Orthorhombic Mo3VS8 from first principles

This crystal was derived from Mo3VTe8 (Pmm2; itself made from MoTe2 by substitution) by replacing Te by S, then rearranging the V and Mo atoms into a pattern of space group Cmcm.

Structure relaxed by r2SCAN+rVV10 in our DFT code. Also run on that structure: the hybrid HSE06 (our DFT code) and the hybrid HSE12s (our DFT code). Relaxed separately: rVV10 (our DFT code).

Computing times, on virtual CPUs of a shared AMD EPYC server
Method | k-points | One run
r2SCAN+rVV10 (our DFT code) | 6×6×3 | 78 s on 2 CPUs
r2SCAN+rVV10 (VASP) | 6×6×3 | not given
rVV10 (our DFT code) | 6×6×3 | 1.8 min on 1 CPU
MS-PBEl (VASP) | 6×6×3 | not given
r2SCAN+SOC (our DFT code) | 6×6×3 | 2.4 min on 6 CPUs
HSE06 (our DFT code) | 6×6×3 | 2.6 min on 12 CPUs
HSE12s (our DFT code) | 6×6×3 | 3 min on 12 CPUs
One run is the wall time to compute the 24-atom cell from scratch, at fixed geometry with those k-points, plus any analysis of its bands, orbitals and charges, which differs between methods.

The formation energy's elemental references include the S8 molecule. HSE06 tends to make a metal's bands too wide and its moments too large, so a GGA is often nearer to measurement. HSE12s tends to make a metal's bands too wide and its moments too large, so a GGA is often nearer to measurement. HSE12s is a refit of the screened hybrid HSE06, with more exact exchange of half the range. The density of states is a broadened average over interpolated bands, and can be 20% or more from the value at the Fermi level itself.

data_Mo3VS8
_symmetry_space_group_name_H-M 'Cmcm'
_symmetry_Int_Tables_number 63
_cell_length_a 6.365
_cell_length_b 11.025
_cell_length_c 12.132
_cell_angle_alpha 90
_cell_angle_beta 90
_cell_angle_gamma 90
loop_
_atom_site_label
_atom_site_fract_x
_atom_site_fract_y
_atom_site_fract_z
V1 0 0.5831 0.25
Mo1 0.2502 0.3332 0.25
Mo2 0 0.083 0.25
S1 0 0.4198 0.1255
S2 0.255 0.1648 0.1254
S3 0 0.0836 0.6226

Formation energy (eV/atom): r2SCAN+rVV10 gives −1.065, rVV10 gives −0.966
Volume per atom (Å³): r2SCAN+rVV10 gives 17.74, rVV10 gives 18.26
Bulk modulus (GPa): rVV10 gives 57
Density of states within 0.4 eV of E_F (states/eV per atom): r2SCAN+rVV10 gives 0.32, HSE06 gives 0.24, rVV10 gives 0.38, HSE12s gives 0.25
Shear modulus (GPa): rVV10 gives 33

It has no band gap in r2SCAN+rVV10, and the states at the Fermi level are mainly Mo d and V d. It has none in HSE06 or HSE12s either. The tight-binding model GFN1-xTB disagrees on the density of states within 0.4 eV of E_F, giving 0.67 states/eV per atom.

At 0 K, rVV10 finds no imaginary vibration at the zone centre. In r2SCAN+rVV10 another ordering, of space group Pmm2, lies 2 meV/atom lower.